Relaxed structures: Ga4PAsSb2

In Ga4PAsSb2, one P atom in 4 was replaced by N, S or Te. All runs used one cell of 32 atoms, in which the atoms and the lattice relaxed.

Ga4PAsSb2 (I-4), relaxed in r2SCAN+D4:
{"group": "I-4", "cell": {"a": 5.83, "c": 11.558}, "sites": [["As", "2c", 0, 0.5, 0.25], ["Ga", "8g", 0.2189, 0.2434, 0.3773], ["P", "2b", 0, 0, 0.5], ["Sb", "2a", 0, 0, 0], ["Sb", "2d", 0, 0.5, 0.75]]}

N substituting for P in Ga4PAsSb2 (I-4), 1 in 4, relaxed in r2SCAN:
{"group": "I-4", "cell": {"a": 8.21, "c": 22.841}, "sites": [["As", "8g", 0.2413, 0.2414, 0.8783], ["Ga", "8g", 0.0078, 0.2012, 0.947], ["Ga", "8g", 0.0119, 0.7344, 0.19], ["Ga", "8g", 0.0135, 0.234, 0.4387], ["Ga", "8g", 0.0149, 0.7234, 0.6843], ["N", "2a", 0, 0, 0], ["P", "2b", 0, 0, 0.5], ["P", "2c", 0, 0.5, 0.25], ["P", "2d", 0, 0.5, 0.75], ["Sb", "4e", 0, 0, 0.2556], ["Sb", "4f", 0, 0.5, 0.5014], ["Sb", "8g", 0.245, 0.2454, 0.1227]]}

N substituting for P in Ga4PAsSb2 (I-4), 1 in 4, relaxed in PBEsol:
{"group": "I-4", "cell": {"a": 8.193, "c": 22.721}, "sites": [["As", "8g", 0.2407, 0.2407, 0.8784], ["Ga", "8g", 0.0076, 0.2004, 0.9471], ["Ga", "8g", 0.0118, 0.7346, 0.1902], ["Ga", "8g", 0.0137, 0.2342, 0.4388], ["Ga", "8g", 0.0154, 0.7226, 0.6841], ["N", "2a", 0, 0, 0], ["P", "2b", 0, 0, 0.5], ["P", "2c", 0, 0.5, 0.25], ["P", "2d", 0, 0.5, 0.75], ["Sb", "4e", 0, 0, 0.2562], ["Sb", "4f", 0, 0.5, 0.5021], ["Sb", "8g", 0.245, 0.2453, 0.1226]]}

N substituting for P in Ga4PAsSb2 (I-4), 1 in 4, relaxed in r2SCAN+D4:
{"group": "I-4", "cell": {"a": 8.175, "c": 22.738}, "sites": [["As", "8g", 0.241, 0.2412, 0.8783], ["Ga", "8g", 0.0077, 0.2012, 0.947], ["Ga", "8g", 0.012, 0.7345, 0.1901], ["Ga", "8g", 0.0136, 0.234, 0.4386], ["Ga", "8g", 0.0151, 0.7232, 0.6842], ["N", "2a", 0, 0, 0], ["P", "2b", 0, 0, 0.5], ["P", "2c", 0, 0.5, 0.25], ["P", "2d", 0, 0.5, 0.75], ["Sb", "4e", 0, 0, 0.2558], ["Sb", "4f", 0, 0.5, 0.5016], ["Sb", "8g", 0.245, 0.2453, 0.1227]]}

S substituting for P in Ga4PAsSb2 (I-4), 1 in 4, relaxed in r2SCAN:
{"group": "I-4", "cell": {"a": 8.324, "c": 23.268}, "sites": [["As", "8g", 0.2488, 0.2508, 0.3748], ["Ga", "8g", 0.0115, 0.2389, 0.9367], ["Ga", "8g", 0.0121, 0.2297, 0.4385], ["Ga", "8g", 0.0121, 0.7303, 0.6886], ["Ga", "8g", 0.0127, 0.7319, 0.1894], ["P", "2b", 0, 0, 0.5], ["P", "2c", 0, 0.5, 0.25], ["P", "2d", 0, 0.5, 0.75], ["S", "2a", 0, 0, 0], ["Sb", "4e", 0, 0, 0.2505], ["Sb", "4f", 0, 0.5, 0.0013], ["Sb", "8g", 0.2483, 0.7488, 0.3744]]}

S substituting for P in Ga4PAsSb2 (I-4), 1 in 4, relaxed in PBEsol:
{"group": "I-4", "cell": {"a": 8.303, "c": 23.174}, "sites": [["As", "8g", 0.2489, 0.749, 0.1252], ["Ga", "8g", 0.0109, 0.2383, 0.9368], ["Ga", "8g", 0.0123, 0.2293, 0.4385], ["Ga", "8g", 0.0125, 0.7296, 0.6885], ["Ga", "8g", 0.0128, 0.7318, 0.1896], ["P", "2b", 0, 0, 0.5], ["P", "2c", 0, 0.5, 0.25], ["P", "2d", 0, 0.5, 0.75], ["S", "2a", 0, 0, 0], ["Sb", "4e", 0, 0, 0.2509], ["Sb", "4f", 0, 0.5, 0.0015], ["Sb", "8g", 0.248, 0.7487, 0.3743]]}

S substituting for P in Ga4PAsSb2 (I-4), 1 in 4, relaxed in r2SCAN+D4:
{"group": "I-4", "cell": {"a": 8.291, "c": 23.127}, "sites": [["As", "8g", 0.2489, 0.2508, 0.3748], ["Ga", "8g", 0.0116, 0.2387, 0.9369], ["Ga", "8g", 0.0122, 0.2297, 0.4386], ["Ga", "8g", 0.0122, 0.7301, 0.6885], ["Ga", "8g", 0.0128, 0.7319, 0.1894], ["P", "2b", 0, 0, 0.5], ["P", "2c", 0, 0.5, 0.25], ["P", "2d", 0, 0.5, 0.75], ["S", "2a", 0, 0, 0], ["Sb", "4e", 0, 0, 0.2506], ["Sb", "4f", 0, 0.5, 0.0013], ["Sb", "8g", 0.2485, 0.7487, 0.3745]]}

Te substituting for P in Ga4PAsSb2 (I-4), 1 in 4, relaxed in r2SCAN:
{"group": "I-4", "cell": {"a": 8.379, "c": 23.507}, "sites": [["As", "8g", 0.2431, 0.2458, 0.3728], ["Ga", "8g", 0.0111, 0.7353, 0.6914], ["Ga", "8g", 0.0117, 0.2283, 0.439], ["Ga", "8g", 0.0127, 0.7295, 0.1886], ["Ga", "8g", 0.0129, 0.2572, 0.9303], ["P", "2b", 0, 0, 0.5], ["P", "2c", 0, 0.5, 0.25], ["P", "2d", 0, 0.5, 0.75], ["Sb", "4e", 0, 0, 0.2471], ["Sb", "4f", 0, 0.5, 0.0012], ["Sb", "8g", 0.2441, 0.7523, 0.3729], ["Te", "2a", 0, 0, 0]]}

Te substituting for P in Ga4PAsSb2 (I-4), 1 in 4, relaxed in PBEsol:
{"group": "I-4", "cell": {"a": 8.357, "c": 23.405}, "sites": [["As", "8g", 0.2428, 0.2458, 0.3728], ["Ga", "8g", 0.0112, 0.735, 0.6914], ["Ga", "8g", 0.0117, 0.228, 0.439], ["Ga", "8g", 0.0128, 0.257, 0.9304], ["Ga", "8g", 0.0129, 0.7293, 0.1887], ["P", "2b", 0, 0, 0.5], ["P", "2c", 0, 0.5, 0.25], ["P", "2d", 0, 0.5, 0.75], ["Sb", "4e", 0, 0, 0.2471], ["Sb", "4f", 0, 0.5, 0.0015], ["Sb", "8g", 0.2439, 0.7522, 0.3728], ["Te", "2a", 0, 0, 0]]}

Te substituting for P in Ga4PAsSb2 (I-4), 1 in 4, relaxed in r2SCAN+D4:
{"group": "I-4", "cell": {"a": 8.344, "c": 23.386}, "sites": [["As", "8g", 0.2429, 0.2457, 0.3728], ["Ga", "8g", 0.0111, 0.7355, 0.6915], ["Ga", "8g", 0.0119, 0.2283, 0.439], ["Ga", "8g", 0.0128, 0.7292, 0.1886], ["Ga", "8g", 0.0129, 0.2571, 0.9303], ["P", "2b", 0, 0, 0.5], ["P", "2c", 0, 0.5, 0.25], ["P", "2d", 0, 0.5, 0.75], ["Sb", "4e", 0, 0, 0.2469], ["Sb", "4f", 0, 0.5, 0.0012], ["Sb", "8g", 0.2438, 0.7524, 0.3729], ["Te", "2a", 0, 0, 0]]}
